Relaxed structures: Cd2Zn2Se3Te

Films of Cd2Zn2Se3Te with (11-20) faces were cut to different thicknesses. Each has the bulk's composition, and bare surfaces. Indices refer to the conventional cell of the ordered crystal (R3m). The in-plane lattice was held at the bulk's, and all atoms relaxed.

Cd2Zn2Se3Te (R3m), relaxed in HSE06:
{"group": "R3m", "cell": {"a": 4.266, "c": 41.915}, "sites": [["Cd", "3a", 0, 0, 0.0017], ["Cd", "3a", 0, 0, 0.249], ["Se", "3a", 0, 0, 0.0651], ["Se", "3a", 0, 0, 0.3122], ["Se", "3a", 0, 0, 0.5598], ["Te", "3a", 0, 0, 0.8123], ["Zn", "3a", 0, 0, 0.5011], ["Zn", "3a", 0, 0, 0.7489]]}

The (11-20) surface of Cd2Zn2Se3Te (R3m), 4.2 Å film, relaxed in HSE06:
16
Lattice="14.1928 0.001 0 -1.2825 7.2759 0 0 0 15.1091" pbc="T T F"
Se 9.465 0.268 6.244
Te 5.75 2.152 6.22
Se 12.127 5.629 6.238
Se 1.954 3.873 6.51
Zn 7.237 0.229 7.164
Zn 3.356 2.037 7.236
Cd 9.698 5.652 7.181
Cd -0.532 3.81 7.284
Cd 0.11 0.172 7.825
Cd 10.34 2.014 7.928
Zn 6.596 3.867 7.945
Zn 2.714 5.675 7.873
Se 2.595 0.235 8.599
Se 12.768 1.991 8.871
Se 8.824 3.906 8.865
Te 5.109 5.79 8.889

The (11-20) surface of Cd2Zn2Se3Te (R3m), 4.2 Å film, relaxed in PBEsol:
16
Lattice="14.0397 0.0032 0 -1.2675 7.191 0 0 0 15.1091" pbc="T T F"
Se 9.357 0.266 6.228
Te 5.689 2.132 6.224
Se 11.993 5.559 6.224
Se 1.937 3.826 6.501
Zn 7.163 0.234 7.177
Zn 3.323 2.013 7.248
Cd 9.593 5.589 7.199
Cd -0.526 3.764 7.301
Cd 0.108 0.168 7.808
Cd 10.227 1.994 7.91
Zn 6.529 3.83 7.932
Zn 2.689 5.608 7.861
Se 2.571 0.231 8.608
Se 12.627 1.963 8.885
Se 8.724 3.861 8.881
Te 5.055 5.727 8.885

The (11-20) surface of Cd2Zn2Se3Te (R3m), 4.2 Å film, relaxed in r2SCAN:
16
Lattice="14.1529 0.0045 0 -1.2771 7.2455 0 0 0 15.1091" pbc="T T F"
Se 9.425 0.269 6.229
Te 5.739 2.156 6.228
Se 12.085 5.589 6.227
Se 1.957 3.851 6.526
Zn 7.219 0.242 7.166
Zn 3.359 2.03 7.243
Cd 9.665 5.636 7.195
Cd -0.528 3.79 7.308
Cd 0.111 0.168 7.801
Cd 10.304 2.014 7.914
Zn 6.581 3.865 7.943
Zn 2.721 5.653 7.866
Se 2.596 0.228 8.583
Se 12.724 1.967 8.882
Se 8.787 3.892 8.88
Te 5.1 5.779 8.881

The (11-20) surface of Cd2Zn2Se3Te (R3m), 6.3 Å film, relaxed in HSE06:
24
Lattice="14.1928 0.001 0 -1.2825 7.2759 0 0 0 17.2181" pbc="T T F"
Se 9.557 0.456 6.273
Te 5.783 2.29 6.275
Se 12.253 5.894 6.282
Se 2.04 4.008 6.507
Cd 9.732 5.665 6.823
Zn 7.25 0.245 6.866
Cd -0.516 3.823 6.866
Zn 3.313 2.02 7.027
Se 2.607 0.278 8.609
Cd 10.133 1.599 8.609
Se 12.777 2.084 8.609
Zn 6.407 3.434 8.609
Se 8.857 3.948 8.609
Zn 2.494 5.246 8.609
Te 5.122 5.779 8.609
Cd 12.852 7.058 8.609
Zn 3.313 2.02 10.191
Zn 7.25 0.245 10.352
Cd -0.516 3.823 10.352
Cd 9.732 5.665 10.395
Se 2.04 4.008 10.711
Se 9.557 0.456 10.945
Te 5.783 2.29 10.943
Se 12.253 5.894 10.936

The (11-20) surface of Cd2Zn2Se3Te (R3m), 6.3 Å film, relaxed in PBEsol:
24
Lattice="14.0397 0.0032 0 -1.2675 7.191 0 0 0 17.2181" pbc="T T F"
Se 9.45 0.465 6.27
Te 5.721 2.271 6.292
Se 12.127 5.839 6.28
Se 2.033 3.966 6.517
Zn 7.177 0.255 6.916
Cd -0.502 3.793 6.924
Cd 9.634 5.617 6.877
Zn 3.286 2.002 7.083
Se 2.576 0.249 8.609
Cd 10.002 1.553 8.609
Se 12.623 2.039 8.609
Zn 6.324 3.377 8.609
Se 8.745 3.887 8.609
Zn 2.466 5.173 8.609
Te 5.063 5.699 8.609
Cd 12.707 6.95 8.609
Zn 3.286 2.002 10.135
Zn 7.177 0.255 10.302
Cd -0.502 3.793 10.294
Cd 9.634 5.617 10.342
Se 2.033 3.966 10.701
Se 9.45 0.465 10.948
Te 5.721 2.271 10.926
Se 12.127 5.839 10.938

The (11-20) surface of Cd2Zn2Se3Te (R3m), 6.3 Å film, relaxed in r2SCAN:
24
Lattice="14.1529 0.0045 0 -1.2771 7.2455 0 0 0 17.2181" pbc="T T F"
Se 9.516 0.459 6.263
Te 5.766 2.282 6.283
Se 12.222 5.876 6.273
Se 2.048 3.99 6.52
Cd 9.708 5.652 6.842
Zn 7.231 0.256 6.89
Cd -0.506 3.812 6.892
Zn 3.316 2.02 7.06
Se 2.606 0.27 8.609
Cd 10.085 1.575 8.609
Se 12.726 2.064 8.609
Zn 6.381 3.416 8.609
Se 8.818 3.925 8.609
Zn 2.496 5.225 8.609
Te 5.111 5.756 8.609
Cd 12.818 7.016 8.609
Zn 3.316 2.02 10.158
Zn 7.231 0.256 10.328
Cd -0.506 3.812 10.326
Cd 9.708 5.652 10.376
Se 2.048 3.99 10.699
Te 5.766 2.282 10.935
Se 12.222 5.876 10.945
Se 9.516 0.459 10.955

The (11-20) surface of Cd2Zn2Se3Te (R3m), 8.4 Å film, relaxed in HSE06:
32
Lattice="14.1928 0.001 0 -1.2825 7.2759 0 0 0 19.3272" pbc="T T F"
Se 9.542 0.436 6.199
Te 5.765 2.279 6.196
Se 12.256 5.87 6.184
Se 2.041 4.018 6.552
Zn 7.256 0.289 6.922
Cd 9.767 5.718 6.894
Cd -0.505 3.884 7.019
Zn 3.354 2.072 7.151
Cd 10.185 1.686 8.414
Zn 6.461 3.532 8.404
Cd 12.904 7.162 8.376
Zn 2.526 5.342 8.542
Se 8.887 3.994 8.638
Se 2.625 0.332 8.685
Se 12.808 2.13 8.719
Te 5.15 5.835 8.672
Se 1.984 3.97 10.642
Se 12.166 5.768 10.609
Se 9.529 0.356 10.689
Te 5.791 2.197 10.655
Zn 3.167 1.704 10.785
Cd 9.544 5.324 10.913
Zn 5.82 7.17 10.923
Cd 13.545 3.524 10.952
Zn 2.713 5.71 12.176
Cd 0.136 0.246 12.308
Cd 10.408 2.08 12.433
Zn 6.614 3.927 12.405
Se 2.682 0.38 12.776
Se 12.898 2.232 13.144
Se 8.9 4.074 13.128
Te 5.123 5.917 13.131

The (11-20) surface of Cd2Zn2Se3Te (R3m), 8.4 Å film, relaxed in PBEsol:
32
Lattice="14.0397 0.0032 0 -1.2675 7.191 0 0 0 19.3272" pbc="T T F"
Se 9.432 0.438 6.205
Te 5.702 2.258 6.222
Se 12.13 5.806 6.189
Se 2.03 3.979 6.581
Zn 7.183 0.301 6.979
Cd 9.673 5.675 6.96
Cd -0.494 3.858 7.099
Zn 3.328 2.058 7.21
Cd 10.063 1.651 8.419
Zn 6.383 3.482 8.417
Cd 12.767 7.067 8.376
Zn 2.501 5.275 8.567
Se 2.599 0.317 8.703
Se 12.659 2.091 8.748
Se 8.78 3.941 8.656
Te 5.095 5.762 8.692
Te 5.728 2.166 10.635
Se 1.965 3.912 10.624
Se 12.025 5.687 10.579
Se 9.414 0.345 10.671
Zn 3.135 1.68 10.76
Cd 9.429 5.247 10.908
Zn 5.749 7.078 10.91
Cd 13.401 3.472 10.951
Zn 2.694 5.654 12.118
Cd 0.14 0.263 12.228
Zn 6.549 3.896 12.348
Cd 10.307 2.079 12.368
Se 2.664 0.384 12.746
Se 12.764 2.211 13.138
Se 8.798 4.034 13.123
Te 5.068 5.854 13.105

The (11-20) surface of Cd2Zn2Se3Te (R3m), 8.4 Å film, relaxed in r2SCAN:
32
Lattice="14.1529 0.0045 0 -1.2771 7.2455 0 0 0 19.3272" pbc="T T F"
Se 9.5 0.437 6.19
Te 5.748 2.274 6.21
Se 12.225 5.847 6.172
Se 2.045 4.002 6.577
Zn 7.238 0.302 6.945
Cd 9.746 5.71 6.92
Cd -0.5 3.879 7.063
Zn 3.357 2.073 7.181
Cd 10.144 1.667 8.414
Zn 6.436 3.515 8.415
Cd 12.876 7.127 8.366
Se 8.85 3.973 8.641
Zn 2.527 5.32 8.557
Se 2.627 0.328 8.688
Se 12.763 2.111 8.737
Te 5.138 5.813 8.672
Se 1.988 3.951 10.639
Se 12.125 5.734 10.59
Se 9.488 0.35 10.686
Te 5.777 2.19 10.655
Zn 3.166 1.698 10.77
Cd 9.506 5.289 10.914
Zn 5.798 7.137 10.913
Cd 13.514 3.504 10.961
Zn 2.718 5.696 12.146
Cd 0.139 0.256 12.264
Cd 10.384 2.087 12.408
Zn 6.599 3.925 12.383
Se 2.684 0.379 12.75
Se 8.861 4.06 13.137
Te 5.11 5.897 13.117
Se 12.864 2.224 13.156

The (11-20) surface of Cd2Zn2Se3Te (R3m), 10.5 Å film, relaxed in HSE06:
40
Lattice="14.1928 0.001 0 -1.2825 7.2759 0 0 0 21.4362" pbc="T T F"
Se 9.555 0.483 6.18
Te 5.758 2.308 6.211
Se 12.287 5.946 6.207
Se 2.076 4.051 6.595
Cd 9.779 5.754 6.822
Zn 7.262 0.31 6.855
Cd -0.481 3.925 6.928
Zn 3.354 2.077 7.165
Cd 10.18 1.69 8.44
Zn 6.447 3.539 8.448
Se 8.885 4.003 8.536
Cd 12.906 7.15 8.477
Se 12.807 2.138 8.577
Zn 2.531 5.339 8.633
Te 5.15 5.846 8.584
Se 2.631 0.335 8.704
Se 9.573 0.4 10.718
Zn 3.167 1.73 10.718
Te 5.8 2.244 10.718
Cd 13.548 3.521 10.718
Se 1.998 4.005 10.718
Cd 9.581 5.346 10.718
Se 12.215 5.824 10.718
Zn 5.867 7.229 10.718
Se 2.631 0.335 12.732
Zn 2.531 5.339 12.804
Se 12.807 2.138 12.859
Se 8.885 4.003 12.9
Te 5.15 5.846 12.852
Cd 10.18 1.69 12.996
Zn 6.447 3.539 12.989
Cd 12.906 7.15 12.96
Zn 3.354 2.077 14.271
Cd -0.481 3.925 14.508
Zn 7.262 0.31 14.581
Cd 9.779 5.754 14.614
Se 2.076 4.051 14.841
Te 5.758 2.308 15.225
Se 12.287 5.946 15.229
Se 9.555 0.483 15.256

The (11-20) surface of Cd2Zn2Se3Te (R3m), 10.5 Å film, relaxed in PBEsol:
40
Lattice="14.0397 0.0032 0 -1.2675 7.191 0 0 0 21.4362" pbc="T T F"
Se 9.446 0.488 6.197
Se 12.16 5.891 6.228
Te 5.694 2.289 6.253
Se 2.07 4.011 6.635
Zn 7.19 0.322 6.924
Cd 9.683 5.711 6.899
Cd -0.467 3.903 7.014
Zn 3.328 2.06 7.241
Cd 10.057 1.656 8.456
Zn 6.365 3.49 8.475
Cd 12.771 7.054 8.496
Se 12.659 2.1 8.603
Se 8.774 3.948 8.561
Te 5.093 5.775 8.613
Se 2.606 0.318 8.738
Zn 2.507 5.273 8.664
Se 9.464 0.393 10.718
Zn 3.136 1.712 10.718
Te 5.737 2.215 10.718
Cd 13.406 3.472 10.718
Se 1.984 3.954 10.718
Cd 9.477 5.275 10.718
Se 12.083 5.753 10.718
Zn 5.803 7.143 10.718
Se 2.606 0.318 12.698
Se 12.659 2.1 12.833
Zn 2.507 5.273 12.772
Te 5.093 5.775 12.824
Se 8.774 3.948 12.876
Cd 12.771 7.054 12.941
Cd 10.057 1.656 12.98
Zn 6.365 3.49 12.961
Zn 3.328 2.06 14.195
Cd -0.467 3.903 14.422
Zn 7.19 0.322 14.513
Cd 9.683 5.711 14.537
Se 2.07 4.011 14.801
Se 9.446 0.488 15.239
Te 5.694 2.289 15.183
Se 12.16 5.891 15.208

The (11-20) surface of Cd2Zn2Se3Te (R3m), 10.5 Å film, relaxed in r2SCAN:
40
Lattice="14.1529 0.0045 0 -1.2771 7.2455 0 0 0 21.4362" pbc="T T F"
Se 9.51 0.486 6.174
Te 5.739 2.3 6.23
Se 12.257 5.932 6.202
Se 2.082 4.034 6.623
Cd 9.757 5.749 6.849
Zn 7.243 0.322 6.885
Cd -0.474 3.923 6.967
Zn 3.356 2.076 7.205
Cd 10.137 1.673 8.441
Zn 6.422 3.524 8.458
Se 8.846 3.984 8.539
Cd 12.878 7.115 8.48
Se 12.761 2.121 8.584
Zn 2.533 5.318 8.648
Te 5.139 5.825 8.593
Se 2.634 0.331 8.719
Se 9.535 0.395 10.718
Zn 3.167 1.725 10.718
Te 5.787 2.235 10.718
Cd 13.519 3.497 10.718
Se 2.005 3.987 10.718
Cd 9.553 5.314 10.718
Se 12.182 5.796 10.718
Zn 5.849 7.198 10.718
Se 2.634 0.331 12.718
Zn 2.533 5.318 12.788
Te 5.139 5.825 12.844
Se 12.761 2.121 12.853
Se 8.846 3.984 12.898
Cd 10.137 1.673 12.996
Zn 6.422 3.524 12.978
Cd 12.878 7.115 12.957
Zn 3.356 2.076 14.231
Cd -0.474 3.923 14.47
Zn 7.243 0.322 14.551
Cd 9.757 5.749 14.588
Se 2.082 4.034 14.813
Te 5.739 2.3 15.206
Se 12.257 5.932 15.234
Se 9.51 0.486 15.263
